Relaxed structures: SrBe2N2

Films of SrBe2N2 with (100) faces were cut to different thicknesses. Each has the bulk's composition, and bare surfaces. The in-plane lattice was held at the bulk's, and all atoms relaxed.

SrBe2N2 (I4/mcm), relaxed in HSE06:
{"group": "I4/mcm", "cell": {"a": 5.584, "c": 7.556}, "sites": [["Be", "8h", 0.127, 0.373, 0], ["N", "8h", 0.1679, 0.3321, 0.5], ["Sr", "4a", 0, 0, 0.25]]}

The (100) surface of SrBe2N2 (I4/mcm), 5.6 Å film, relaxed in HSE06:
20
Lattice="5.5837 0 0 0 7.5557 0 0 0 17.6791" pbc="T T F"
N 4.299 0 6.713
N 1.284 3.778 6.713
Be 0.206 0 6.786
Be 5.378 3.778 6.786
Sr 2.792 1.889 7.188
Sr 2.792 5.667 7.188
N 1.004 0 8.118
N 4.58 3.778 8.118
Be 4.765 0 8.303
Be 0.819 3.778 8.303
Be 1.973 0 9.376
Be 3.61 3.778 9.376
N 3.795 0 9.561
N 1.788 3.778 9.561
Sr 0 1.889 10.491
Sr 0 5.667 10.491
Be 2.998 0 10.893
Be 2.586 3.778 10.893
N 1.507 0 10.966
N 4.076 3.778 10.966

The (100) surface of SrBe2N2 (I4/mcm), 5.6 Å film, relaxed in PBEsol:
20
Lattice="5.5945 0 0 0 7.4357 0 0 0 17.6791" pbc="T T F"
N 4.309 0 6.708
N 1.285 3.718 6.708
Be 0.218 0 6.77
Be 5.377 3.718 6.77
Sr 2.797 1.859 7.215
Sr 2.797 5.577 7.215
N 1.003 0 8.128
N 4.592 3.718 8.128
Be 4.79 0 8.298
Be 0.804 3.718 8.298
Be 1.993 0 9.381
Be 3.601 3.718 9.381
N 3.8 0 9.551
N 1.794 3.718 9.551
Sr 0 1.859 10.464
Sr 0 5.577 10.464
Be 3.015 0 10.909
Be 2.579 3.718 10.909
N 1.512 0 10.971
N 4.083 3.718 10.971

The (100) surface of SrBe2N2 (I4/mcm), 5.6 Å film, relaxed in r2SCAN:
20
Lattice="5.5977 0 0 0 7.5643 0 0 0 17.6791" pbc="T T F"
N 4.317 0 6.711
N 1.281 3.782 6.711
Be 0.215 0 6.781
Be 5.383 3.782 6.781
Sr 2.799 1.891 7.183
Sr 2.799 5.673 7.183
N 1.01 0 8.12
N 4.588 3.782 8.12
Be 4.783 0 8.302
Be 0.814 3.782 8.302
Be 1.984 0 9.377
Be 3.613 3.782 9.377
N 3.809 0 9.559
N 1.789 3.782 9.559
Sr 0 1.891 10.496
Sr 0 5.673 10.496
Be 3.013 0 10.899
Be 2.584 3.782 10.899
N 1.518 0 10.969
N 4.08 3.782 10.969

The (100) surface of SrBe2N2 (I4/mcm), 8.4 Å film, relaxed in HSE06:
30
Lattice="5.5837 0 0 0 7.5557 0 0 0 20.4764" pbc="T T F"
N 4.387 0 6.638
N 1.196 3.778 6.638
Be 0.294 0 6.8
Be 5.29 3.778 6.8
Sr 2.792 1.889 7.139
Sr 2.792 5.667 7.139
N 1.056 0 8.175
Be 4.76 0 8.219
Be 0.823 3.778 8.219
N 4.528 3.778 8.175
Be 2.154 0 9.421
Be 3.429 3.778 9.421
N 3.814 0 9.454
N 1.77 3.778 9.454
Sr 0 1.889 10.238
Sr 0 5.667 10.238
N 1.77 0 11.023
N 3.814 3.778 11.023
Be 3.429 0 11.056
Be 2.154 3.778 11.056
Be 0.823 0 12.257
N 4.528 0 12.302
N 1.056 3.778 12.302
Be 4.76 3.778 12.257
Sr 2.792 1.889 13.337
Sr 2.792 5.667 13.337
Be 5.29 0 13.677
Be 0.294 3.778 13.677
N 1.196 0 13.839
N 4.387 3.778 13.839

The (100) surface of SrBe2N2 (I4/mcm), 8.4 Å film, relaxed in PBEsol:
30
Lattice="5.5945 0 0 0 7.4357 0 0 0 20.4764" pbc="T T F"
N 4.391 0 6.634
N 1.203 3.718 6.634
Be 0.301 0 6.778
Be 5.294 3.718 6.778
Sr 2.797 1.859 7.167
Sr 2.797 5.577 7.167
N 1.047 0 8.183
Be 4.791 0 8.217
Be 0.803 3.718 8.217
N 4.547 3.718 8.183
Be 2.155 0 9.423
N 3.82 0 9.446
N 1.775 3.718 9.446
Be 3.439 3.718 9.423
Sr 0 1.859 10.238
Sr 0 5.577 10.238
N 1.775 0 11.031
N 3.82 3.718 11.031
Be 3.439 0 11.053
Be 2.155 3.718 11.053
Be 0.803 0 12.259
N 4.547 0 12.293
N 1.047 3.718 12.293
Be 4.791 3.718 12.259
Sr 2.797 1.859 13.309
Sr 2.797 5.577 13.309
Be 5.294 0 13.699
Be 0.301 3.718 13.699
N 1.203 0 13.842
N 4.391 3.718 13.842

The (100) surface of SrBe2N2 (I4/mcm), 8.4 Å film, relaxed in r2SCAN:
30
Lattice="5.5977 0 0 0 7.5643 0 0 0 20.4764" pbc="T T F"
N 4.402 0 6.632
N 1.195 3.782 6.632
Be 0.301 0 6.793
Be 5.297 3.782 6.793
Sr 2.799 1.891 7.127
Sr 2.799 5.673 7.127
N 1.06 0 8.175
Be 4.772 0 8.215
Be 0.825 3.782 8.215
N 4.537 3.782 8.175
Be 2.162 0 9.42
Be 3.436 3.782 9.42
N 3.824 0 9.451
N 1.774 3.782 9.451
Sr 0 1.891 10.238
Sr 0 5.673 10.238
N 1.774 0 11.026
N 3.824 3.782 11.026
Be 3.436 0 11.056
Be 2.162 3.782 11.056
Be 0.825 0 12.261
N 4.537 0 12.302
N 1.06 3.782 12.302
Be 4.772 3.782 12.261
Sr 2.799 1.891 13.349
Sr 2.799 5.673 13.349
Be 5.297 0 13.683
Be 0.301 3.782 13.683
N 1.195 0 13.844
N 4.402 3.782 13.844

The (100) surface of SrBe2N2 (I4/mcm), 11.2 Å film, relaxed in HSE06:
40
Lattice="5.5837 0 0 0 7.5557 0 0 0 23.2737" pbc="T T F"
N 4.366 0 6.614
N 1.218 3.778 6.614
Be 0.268 0 6.799
Be 5.316 3.778 6.799
Sr 2.792 1.889 7.165
Sr 2.792 5.667 7.165
N 0.982 0 8.206
Be 4.719 0 8.201
Be 0.865 3.778 8.201
N 4.602 3.778 8.206
Be 2.078 0 9.44
N 3.721 0 9.393
N 1.863 3.778 9.393
Be 3.506 3.778 9.44
Sr 0 1.889 10.206
Sr 0 5.667 10.206
Be 3.404 0 10.989
Be 2.179 3.778 10.989
N 1.726 0 11.092
N 3.857 3.778 11.092
N 4.518 0 12.182
N 1.065 3.778 12.182
Be 0.613 0 12.284
Be 4.971 3.778 12.284
Sr 2.792 1.889 13.067
Sr 2.792 5.667 13.067
Be 4.87 0 13.834
Be 0.714 3.778 13.834
N 0.929 0 13.88
N 4.654 3.778 13.88
Be 1.927 0 15.073
N 3.773 0 15.068
N 1.81 3.778 15.068
Be 3.657 3.778 15.073
Sr 0 1.889 16.109
Sr 0 5.667 16.109
Be 3.06 0 16.474
Be 2.524 3.778 16.474
N 1.574 0 16.66
N 4.01 3.778 16.66

The (100) surface of SrBe2N2 (I4/mcm), 11.2 Å film, relaxed in PBEsol:
40
Lattice="5.5945 0 0 0 7.4357 0 0 0 23.2737" pbc="T T F"
N 4.374 0 6.609
N 1.221 3.718 6.609
Be 0.279 0 6.776
Be 5.315 3.718 6.776
Sr 2.797 1.859 7.186
Sr 2.797 5.577 7.186
N 0.982 0 8.208
Be 4.751 0 8.197
Be 0.844 3.718 8.197
N 4.612 3.718 8.208
Be 2.085 0 9.438
N 3.734 0 9.386
N 1.861 3.718 9.386
Be 3.509 3.718 9.438
Sr 0 1.859 10.207
Sr 0 5.577 10.207
Be 3.415 0 10.986
Be 2.179 3.718 10.986
N 1.734 0 11.094
N 3.86 3.718 11.094
N 4.531 0 12.179
N 1.063 3.718 12.179
Be 0.618 0 12.288
Be 4.977 3.718 12.288
Sr 2.797 1.859 13.066
Sr 2.797 5.577 13.066
Be 4.882 0 13.836
Be 0.712 3.718 13.836
N 0.937 0 13.888
N 4.658 3.718 13.888
Be 1.953 0 15.077
N 3.78 0 15.066
N 1.815 3.718 15.066
Be 3.641 3.718 15.077
Sr 0 1.859 16.088
Sr 0 5.577 16.088
Be 3.076 0 16.497
Be 2.518 3.718 16.497
N 1.576 0 16.665
N 4.018 3.718 16.665

The (100) surface of SrBe2N2 (I4/mcm), 11.2 Å film, relaxed in r2SCAN:
40
Lattice="5.5977 0 0 0 7.5643 0 0 0 23.2737" pbc="T T F"
N 4.383 0 6.605
N 1.215 3.782 6.605
Be 0.277 0 6.789
Be 5.321 3.782 6.789
Sr 2.799 1.891 7.148
Sr 2.799 5.673 7.148
N 0.989 0 8.201
Be 4.733 0 8.193
Be 0.865 3.782 8.193
N 4.609 3.782 8.201
Be 2.089 0 9.435
N 3.735 0 9.388
N 1.863 3.782 9.388
Be 3.509 3.782 9.435
Sr 0 1.891 10.202
Sr 0 5.673 10.202
Be 3.417 0 10.987
Be 2.181 3.782 10.987
N 1.735 0 11.092
N 3.863 3.782 11.092
N 4.534 0 12.182
N 1.064 3.782 12.182
Be 0.618 0 12.286
Be 4.98 3.782 12.286
Sr 2.799 1.891 13.072
Sr 2.799 5.673 13.072
Be 4.888 0 13.838
Be 0.71 3.782 13.838
N 0.936 0 13.886
N 4.662 3.782 13.886
Be 1.934 0 15.08
N 3.787 0 15.072
N 1.81 3.782 15.072
Be 3.663 3.782 15.08
Sr 0 1.891 16.126
Sr 0 5.673 16.126
Be 3.076 0 16.485
Be 2.522 3.782 16.485
N 1.584 0 16.669
N 4.014 3.782 16.669
